Relaxed structures: HfTa2N3

In HfTa2N3, every Ta atom was replaced by Mo, Ru or W. Each began in the structure of HfTa2N3, and the atoms and the lattice relaxed within its symmetry.

HfTa2N3 (P-3m1), unstable to distortion according to a learned potential, relaxed in AM05 (VASP):
{"group": "P-3m1", "cell": {"a": 3.116, "c": 7.621}, "sites": [["Hf", "1b", 0, 0, 0.5], ["N", "1a", 0, 0, 0], ["N", "2d", "1/3", "2/3", 0.671], ["Ta", "2d", "1/3", "2/3", 0.1646]]}

HfMo2N3 (P-3m1), unstable to distortion according to a learned potential, relaxed in PBE (Quantum ESPRESSO):
{"group": "P-3m1", "cell": {"a": 3.1, "c": 7.692}, "sites": [["Hf", "1b", 0, 0, 0.5], ["Mo", "2d", "1/3", "2/3", 0.1738], ["N", "1a", 0, 0, 0], ["N", "2d", "1/3", "2/3", 0.6668]]}

HfMo2N3 (P-3m1), unstable to distortion according to a learned potential, relaxed in AM05 (VASP):
{"group": "P-3m1", "cell": {"a": 3.059, "c": 7.607}, "sites": [["Hf", "1b", 0, 0, 0.5], ["Mo", "2d", "1/3", "2/3", 0.1741], ["N", "1a", 0, 0, 0], ["N", "2d", "1/3", "2/3", 0.6674]]}

HfRu2N3 (P-3m1), unstable to distortion according to a learned potential, relaxed in PBE (Quantum ESPRESSO):
{"group": "P-3m1", "cell": {"a": 3.264, "c": 6.713}, "sites": [["Hf", "1b", 0, 0, 0.5], ["N", "1a", 0, 0, 0], ["N", "2d", "1/3", "2/3", 0.683], ["Ru", "2d", "1/3", "2/3", 0.1682]]}

HfRu2N3 (P-3m1), unstable to distortion according to a learned potential, relaxed in AM05 (VASP):
{"group": "P-3m1", "cell": {"a": 3.228, "c": 6.582}, "sites": [["Hf", "1b", 0, 0, 0.5], ["N", "1a", 0, 0, 0], ["N", "2d", "1/3", "2/3", 0.6853], ["Ru", "2d", "1/3", "2/3", 0.1667]]}

HfW2N3 (P-3m1), unstable to distortion according to a learned potential, relaxed in AM05 (VASP):
{"group": "P-3m1", "cell": {"a": 3.045, "c": 7.716}, "sites": [["Hf", "1b", 0, 0, 0.5], ["N", "1a", 0, 0, 0], ["N", "2d", "1/3", "2/3", 0.6668], ["W", "2d", "1/3", "2/3", 0.1773]]}

HfMo2N3 (P-3m1), held on the lattice of HfTa2N3, relaxed in PBE (Quantum ESPRESSO):
{"group": "P-3m1", "cell": {"a": 3.152, "c": 7.702}, "sites": [["Hf", "1b", 0, 0, 0.5], ["Mo", "2d", "1/3", "2/3", 0.1734], ["N", "1a", 0, 0, 0], ["N", "2d", "1/3", "2/3", 0.6668]]}

HfMo2N3 (P-3m1), held on the lattice of HfTa2N3, relaxed in AM05 (VASP):
{"group": "P-3m1", "cell": {"a": 3.117, "c": 7.621}, "sites": [["Hf", "1b", 0, 0, 0.5], ["Mo", "2d", "1/3", "2/3", 0.1737], ["N", "1a", 0, 0, 0], ["N", "2d", "1/3", "2/3", 0.6676]]}
